Orthorhombic ZrMn2B4 from first principles

This crystal was derived from Nb3B4 (Immm) by replacing Nb by Zr, then replacing 66.7% of the Zr by Mn in an ordered pattern.

How was it computed?
Structure relaxed by r2SCAN in our DFT code. Relaxed separately: PBEsol (our DFT code) and the machine-learned potential MACE-MPA-0.

Computing times, on virtual CPUs of a shared AMD EPYC server
Method | k-points | One run
r2SCAN (our DFT code) | 11×11×11 | 3 min on 1 CPU
PBEsol (our DFT code) | 11×11×11 | 97 s on 1 CPU
MACE-MPA-0 | n/a | under 1 s on 1 CPU
PBEsol+DMFT (w2dynamics) | 12×12×12 | not given
One run is the wall time to compute the 7-atom cell from scratch, at fixed geometry with those k-points, plus any analysis of its bands, orbitals and charges, which differs between methods. DMFT's k-points and times are for primitive cells, which can have fewer atoms, and one run covers its bands and all the iterations of its loop.

r2SCAN tends to overstate a metal's moments. The formation energy's elemental references include antiferromagnetic fcc Mn. The spins were started parallel, and another order may lie lower.

Where are the atoms?
data_ZrMn2B4
_symmetry_space_group_name_H-M 'Imm2'
_symmetry_Int_Tables_number 44
_cell_length_a 3.033
_cell_length_b 3.173
_cell_length_c 14.185
_cell_angle_alpha 90
_cell_angle_beta 90
_cell_angle_gamma 90
loop_
_atom_site_label
_atom_site_fract_x
_atom_site_fract_y
_atom_site_fract_z
B1 0 0 0.5639
B2 0 0 0.4426
B3 0 0.5 0.1284
B4 0.5 0 0.3868
Mn1 0 0 0.9997
Zr1 0 0.5 0.31
Mn2 0.5 0 0.1687

What does the calculation predict?
Property | Method and value
Formation energy (eV/atom) | r2SCAN gives −0.424, PBEsol gives −0.457, MACE-MPA-0 gives −0.507
Spin moment per atom (μB) | r2SCAN gives 0.68, PBEsol gives 0.36
Volume per atom (Å³) | r2SCAN gives 9.75, PBEsol gives 9.17, MACE-MPA-0 gives 9.17
Bulk modulus (GPa) | PBEsol gives 223, MACE-MPA-0 gives 236

It has no band gap in r2SCAN, and the states at the Fermi level are mainly Mn d, Zr d and B p. RPA@PBEsol in the program VASP has no result, as its orbitals don't keep the cell's spin state. Dynamical mean-field theory (PBEsol+DMFT in w2dynamics; U = 6 eV and J = 0.76 eV on Mn d) describes the paramagnet at 600 K. Such results depend on U and J. The paramagnet is a bad metal, in which d electrons of Mn scatter too strongly to form quasiparticles, so it has no mass enhancement. It has unscreened d moments of up to 2.1 μB.

What is known of its stability?
At 0 K, r2SCAN finds no imaginary vibration at the zone centre. Its r2SCAN energy of mixing from Zr3B4 and Mn3B4 in the Immm structure is +140 meV/atom.